Relaxed structures: TeSiO4

In TeSiO4, every Si atom was replaced by Ge or Sn. Each began in the structure of TeSiO4, and the atoms and the lattice relaxed within its symmetry.

TeSnO4 (Cmmm), unstable to distortion according to a learned potential, relaxed in PBEsol (VASP):
{"group": "Cmmm", "cell": {"a": 6.957, "b": 6.973, "c": 3.3}, "sites": [["O", "4h", 0.2025, 0, 0.5], ["O", "4i", 0, 0.3125, 0], ["Sn", "2c", 0, 0.5, 0.5], ["Te", "2a", 0, 0, 0]]}

TeGeO4 (Cmmm), held on the lattice of TeSiO4, relaxed in PBEsol (VASP):
{"group": "Cmmm", "cell": {"a": 6.66, "b": 6.687, "c": 2.951}, "sites": [["Ge", "2c", 0, 0.5, 0.5], ["O", "4h", 0.2242, 0, 0.5], ["O", "4i", 0, 0.3196, 0], ["Te", "2a", 0, 0, 0]]}
